Relaxed structures: TaNO

In TaNO, one Ta atom in 8 was replaced by Al, Ga or Se. All runs used one cell of 24 atoms, in which the atoms and the lattice relaxed.

Al substituting for Ta in TaNO (P21/c), 1 in 8, relaxed in HSE06:
24
Lattice="4.1418 0.0131 5.168 -5.067 4.947 0.0588 -4.9653 -4.8465 -0.0493" pbc="T T T"
N -4.779 -1.133 0.118
N -5.03 4.553 0.276
O -2.934 1.57 0.737
O -2.955 -3.29 0.792
Ta -6.204 -2.221 1.122
Ta -1.337 -2.158 1.102
Ta -4.253 0.302 1.466
O -7.543 -0.909 1.805
Al 0.98 0.118 1.753
O -2.538 -0.821 1.856
N -0.612 1.221 2.444
N -5.736 1.291 2.421
N -0.203 -1.302 2.73
N -5.174 -1.206 2.734
O 1.656 0.825 3.321
O -3.379 0.954 3.335
Ta -6.709 -0.165 3.567
Ta -1.607 -0.135 3.665
Ta 0.401 -2.715 4.033
Ta 0.464 2.185 3.975
O -2.896 -1.54 4.367
O -2.988 3.347 4.452
N -1.163 -3.8 4.962
N -1.079 1.444 5.037

Al substituting for Ta in TaNO (P21/c), 1 in 8, relaxed in PBEsol:
24
Lattice="4.1359 0.0087 5.1738 -5.0528 4.9401 0.049 -4.9571 -4.8455 -0.0462" pbc="T T T"
N -4.747 -1.138 0.106
N -5.016 4.537 0.271
O -2.935 1.581 0.74
O -2.955 -3.293 0.798
Ta -6.177 -2.222 1.117
Ta -1.329 -2.159 1.101
Ta -4.249 0.3 1.464
O -7.516 -0.912 1.793
O -2.53 -0.813 1.849
Al 0.98 0.116 1.757
N -0.621 1.219 2.447
N -5.739 1.289 2.426
N -0.184 -1.302 2.721
N -5.139 -1.209 2.728
O 1.655 0.824 3.332
O -3.37 0.94 3.34
Ta -6.688 -0.185 3.561
Ta -1.596 -0.14 3.666
Ta 0.389 -2.722 4.04
Ta 0.461 2.181 3.986
O -2.881 -1.549 4.369
O -2.982 3.334 4.437
N -1.174 -3.811 4.981
N -1.093 1.433 5.041

Al substituting for Ta in TaNO (P21/c), 1 in 8, relaxed in r2SCAN:
24
Lattice="4.1506 0.0136 5.1902 -5.0695 4.9542 0.0529 -4.9697 -4.8554 -0.055" pbc="T T T"
N -4.778 -1.135 0.114
N -5.019 4.548 0.27
O -2.936 1.572 0.739
O -2.96 -3.303 0.794
Ta -6.207 -2.225 1.123
Ta -1.338 -2.168 1.107
Ta -4.255 0.3 1.463
Al 0.985 0.119 1.758
O -2.537 -0.824 1.857
O -2.578 3.944 1.858
N -0.613 1.222 2.448
N -5.743 1.29 2.421
N -0.193 -1.302 2.737
N -5.171 -1.208 2.739
O 1.659 0.828 3.333
O -3.375 0.957 3.344
Ta -6.71 -0.17 3.577
Ta -1.602 -0.133 3.677
Ta 0.405 -2.72 4.044
Ta 0.469 2.193 3.99
O -2.894 -1.539 4.378
O -2.988 3.355 4.465
N -1.165 -3.801 4.975
N -1.08 1.449 5.049

Ga substituting for Ta in TaNO (P21/c), 1 in 8, spin-polarized, relaxed in HSE06:
24
Lattice="4.1637 -0.0077 5.1852 -5.0324 4.9323 -0.0113 -5.0109 -4.9113 -0.0133" pbc="T T T"
N -4.79 -1.168 0.111
N -4.827 3.881 0.116
O -2.994 -3.337 0.715
O -2.959 1.589 0.771
Ta -6.215 -2.265 1.108
Ta -6.303 2.738 1.082
Ga 1.028 0.088 1.55
Ta -4.23 0.25 1.457
O -7.467 -0.941 1.842
O -2.549 -0.867 1.829
N -5.695 1.297 2.439
N -0.643 1.175 2.459
N -5.185 -1.311 2.698
N -0.251 -1.268 2.71
O -3.384 0.894 3.336
O 1.68 0.878 3.376
Ta -6.691 -0.235 3.661
Ta -1.678 -0.188 3.718
Ta 0.403 -2.686 4.089
Ta 0.43 2.221 4.057
O -2.933 -1.568 4.436
O -2.974 3.36 4.415
N -1.226 -3.655 4.918
N -1.103 1.278 5.033

Ga substituting for Ta in TaNO (P21/c), 1 in 8, spin-polarized, relaxed in PBEsol:
24
Lattice="4.1453 -0.018 5.1698 -5.0032 4.9677 -0.0266 -4.9734 -4.938 -0.0159" pbc="T T T"
N -4.718 -1.159 0.087
N -4.779 3.881 0.097
O -2.979 -3.337 0.752
O -2.955 1.649 0.779
Ta -6.166 -2.255 1.096
Ta -6.265 2.726 1.065
Ta -4.19 0.257 1.435
Ga 0.969 0.091 1.578
O -7.405 -0.904 1.807
O -2.494 -0.833 1.784
N -0.651 1.233 2.422
N -5.685 1.272 2.427
N -5.109 -1.282 2.675
N -0.222 -1.342 2.691
O -3.353 0.873 3.325
O 1.638 0.848 3.407
Ta -6.65 -0.232 3.652
Ta -1.623 -0.203 3.665
Ta 0.417 2.257 4.034
Ta 0.393 -2.738 4.075
O -2.885 -1.587 4.375
O -2.939 3.342 4.369
N -1.221 -3.69 4.921
N -1.102 1.272 5.008

Ga substituting for Ta in TaNO (P21/c), 1 in 8, spin-polarized, relaxed in r2SCAN:
24
Lattice="4.1692 -0.0114 5.2037 -5.0301 4.953 -0.0221 -5.0036 -4.9269 -0.021" pbc="T T T"
N -4.773 -1.162 0.102
N -4.82 3.899 0.112
O -2.994 -3.351 0.727
O -2.958 1.611 0.771
Ta -6.205 -2.264 1.102
Ta -6.299 2.737 1.076
Ta -4.217 0.254 1.444
Ga 1.012 0.084 1.574
O -7.459 -0.935 1.833
O -2.531 -0.86 1.817
N -0.639 1.198 2.445
N -5.698 1.287 2.429
N -5.164 -1.302 2.698
N -0.238 -1.308 2.718
O -3.371 0.894 3.34
O 1.671 0.868 3.399
Ta -6.682 -0.233 3.669
Ta -1.653 -0.189 3.712
Ta 0.411 -2.71 4.099
Ta 0.434 2.241 4.059
O -2.918 -1.567 4.426
O -2.965 3.363 4.418
N -1.224 -3.663 4.923
N -1.095 1.285 5.034

Se substituting for Ta in TaNO (P21/c), 1 in 8, spin-polarized, relaxed in HSE06:
24
Lattice="4.1232 -0.0045 5.1326 -4.9707 5.0561 -0.0181 -4.9941 -5.0792 0.0094" pbc="T T T"
N -4.727 -1.194 0.092
N -4.709 3.851 0.119
O -2.889 -3.306 0.703
O -2.962 1.69 0.806
Ta -6.151 -2.388 1.038
Ta -6.263 2.705 1.046
Ta -4.184 0.232 1.445
Se 0.84 -0.261 1.556
O -7.507 -0.922 1.802
O -2.468 -0.859 1.801
N -5.648 1.275 2.412
N -0.79 1.301 2.505
N -5.203 -1.353 2.651
N -0.144 -1.317 2.665
O -3.383 0.842 3.356
O 1.653 0.915 3.462
Ta -6.627 -0.17 3.687
Ta -1.662 -0.221 3.686
Ta 0.423 2.282 3.986
Ta 0.38 -2.8 4.095
O -2.855 3.454 4.302
O -2.934 -1.624 4.368
N -1.187 -3.729 4.943
N -1.101 1.271 4.961

Se substituting for Ta in TaNO (P21/c), 1 in 8, spin-polarized, relaxed in PBEsol:
24
Lattice="4.1115 -0.0243 5.1191 -4.9762 5.0475 -0.0218 -4.9682 -5.0397 0.0197" pbc="T T T"
N -4.701 -1.175 0.094
N -4.715 3.87 0.122
O -2.917 -3.307 0.737
O -2.961 1.69 0.796
Ta -6.133 -2.358 1.075
Ta -6.258 2.722 1.061
Ta -4.188 0.248 1.444
Se 0.839 -0.168 1.604
O -7.441 -0.898 1.812
O -2.464 -0.839 1.784
N -5.668 1.288 2.418
N -0.745 1.265 2.458
N -5.143 -1.318 2.655
N -0.137 -1.322 2.664
O -3.379 0.849 3.347
O 1.629 0.859 3.425
Ta -6.603 -0.192 3.681
Ta -1.652 -0.213 3.667
Ta 0.4 2.266 3.964
Ta 0.372 -2.795 4.08
O -2.914 -1.633 4.34
O -2.877 3.412 4.295
N -1.213 -3.723 4.921
N -1.128 1.274 4.96

Se substituting for Ta in TaNO (P21/c), 1 in 8, spin-polarized, relaxed in r2SCAN:
24
Lattice="4.1344 -0.0033 5.1505 -4.9802 5.0689 -0.0202 -4.9973 -5.0858 0" pbc="T T T"
N -4.726 -1.192 0.088
N -4.716 3.858 0.113
O -2.903 -3.301 0.71
O -2.969 1.697 0.808
Ta -6.157 -2.394 1.046
Ta -6.275 2.715 1.05
Ta -4.19 0.233 1.442
Se 0.85 -0.258 1.559
O -7.492 -0.923 1.794
O -2.466 -0.849 1.794
N -5.664 1.283 2.412
N -0.797 1.312 2.511
N -5.188 -1.344 2.654
N -0.14 -1.323 2.673
O -3.39 0.848 3.37
O 1.659 0.914 3.474
Ta -6.627 -0.17 3.689
Ta -1.658 -0.213 3.693
Ta 0.426 2.287 3.991
Ta 0.388 -2.801 4.101
O -2.857 3.461 4.306
O -2.927 -1.628 4.363
N -1.19 -3.735 4.947
N -1.107 1.28 4.976
